Relaxed structures: MgZn2O3

One point defect at a time was put into MgZn2O3: O vacancy (next to 6 Zn); Mg vacancy; Zn vacancy. The perfect cell has 24 atoms. Its lattice was held, and the atoms relaxed.

A neutral O vacancy (next to 6 Zn) in MgZn2O3 (P-3m1), 24-atom cell, relaxed in r2SCAN (VASP):
23
Lattice="6.0169 0 0 -3.0084 5.2108 0 0 0 7.3501" pbc="T T T"
Mg 3.007 0.016 0.015
Mg 5.994 0.007 0
Mg 4.492 2.589 0.013
O 2.949 1.762 1.138
O -0.022 1.737 1.185
O -1.524 4.347 1.167
O 1.49 4.352 1.187
Zn 1.545 0.888 2.4
Zn 3.008 3.412 2.394
Zn -0.026 3.484 2.424
Zn 4.829 0.681 2.671
O 2.922 0.024 3.667
O 1.464 2.629 3.674
O 4.446 2.679 3.67
Zn -0.015 1.651 4.854
Zn 2.989 1.746 4.903
Zn -1.472 4.322 4.945
Zn 1.556 4.38 4.865
O 1.474 0.861 6.145
O 2.994 3.494 6.147
O 4.484 0.878 6.173
O -0.002 3.468 6.157
Mg 1.476 2.614 7.321

A neutral O vacancy (next to 6 Zn) in MgZn2O3 (P-3m1), 24-atom cell, relaxed in PBEsol (VASP):
23
Lattice="6.0233 0 0 -3.0117 5.2163 0 0 0 7.3435" pbc="T T T"
Mg 3.009 0.015 0.011
Mg 5.999 0.006 0
Mg 4.496 2.593 0.018
O 2.952 1.771 1.137
O -0.024 1.734 1.197
O -1.528 4.353 1.173
O 1.487 4.358 1.191
Zn 1.56 0.896 2.389
Zn 3.008 3.426 2.4
Zn -0.025 3.488 2.428
Zn 4.845 0.682 2.673
O 2.894 0.012 3.667
O 1.45 2.618 3.674
O 4.44 2.663 3.662
Zn 1.6 4.406 4.825
Zn -0.012 1.674 4.865
Zn 2.994 1.735 4.896
Zn -1.471 4.317 4.944
O 1.473 0.862 6.138
O -0.004 3.469 6.15
O 2.997 3.499 6.132
O 4.489 0.879 6.164
Mg 1.478 2.621 7.311

A neutral Mg vacancy in MgZn2O3 (P-3m1), 24-atom cell, spin-polarized, relaxed in r2SCAN (VASP):
{"group": "P-3m1", "cell": {"a": 6.017, "c": 7.35}, "sites": [["Mg", "3e", 0, 0.5, 0], ["O", "1b", 0, 0, 0.5], ["O", "2d", "1/3", "2/3", 0.8405], ["O", "3f", 0, 0.5, 0.5], ["O", "6i", 0.1773, 0.3545, 0.1744], ["Zn", "2d", "1/3", "2/3", 0.3403], ["Zn", "6i", 0.162, 0.3239, 0.6794]]}

A neutral Mg vacancy in MgZn2O3 (P-3m1), 24-atom cell, spin-polarized, relaxed in PBEsol (VASP) (doubtful):
{"group": "P-3m1", "cell": {"a": 6.023, "c": 7.344}, "sites": [["Mg", "3e", 0, 0.5, 0], ["O", "1b", 0, 0, 0.5], ["O", "2d", "1/3", "2/3", 0.8398], ["O", "3f", 0, 0.5, 0.5], ["O", "6i", 0.1771, 0.3542, 0.1757], ["Zn", "2d", "1/3", "2/3", 0.341], ["Zn", "6i", 0.1615, 0.323, 0.6801]]}

A neutral Zn vacancy in MgZn2O3 (P-3m1), 24-atom cell, spin-polarized, relaxed in r2SCAN (VASP):
{"group": "P3m1", "cell": {"a": 6.017, "c": 7.35}, "sites": [["Mg", "1c", "2/3", "1/3", 0.9941], ["Mg", "3d", 0.1624, 0.3248, 0.0112], ["O", "1a", 0, 0, 0.8383], ["O", "1b", "1/3", "2/3", 0.1628], ["O", "1c", "2/3", "1/3", 0.5014], ["O", "3d", 0.004, 0.502, 0.8361], ["O", "3d", 0.1772, 0.3545, 0.5113], ["O", "3d", 0.3501, 0.1751, 0.1542], ["Zn", "1b", "1/3", "2/3", 0.677], ["Zn", "3d", 0.326, 0.163, 0.6606], ["Zn", "3d", 0.5026, 0.0052, 0.3249]]}

A neutral Zn vacancy in MgZn2O3 (P-3m1), 24-atom cell, spin-polarized, relaxed in PBEsol (VASP):
{"group": "P3m1", "cell": {"a": 6.023, "c": 7.344}, "sites": [["Mg", "1c", "2/3", "1/3", 0.9939], ["Mg", "3d", 0.1626, 0.3251, 0.0112], ["O", "1a", 0, 0, 0.838], ["O", "1b", "1/3", "2/3", 0.163], ["O", "1c", "2/3", "1/3", 0.502], ["O", "3d", 0.003, 0.5015, 0.8356], ["O", "3d", 0.1767, 0.3534, 0.5101], ["O", "3d", 0.3502, 0.1751, 0.1556], ["Zn", "1b", "1/3", "2/3", 0.676], ["Zn", "3d", 0.3254, 0.1627, 0.66], ["Zn", "3d", 0.5022, 0.0044, 0.3261]]}
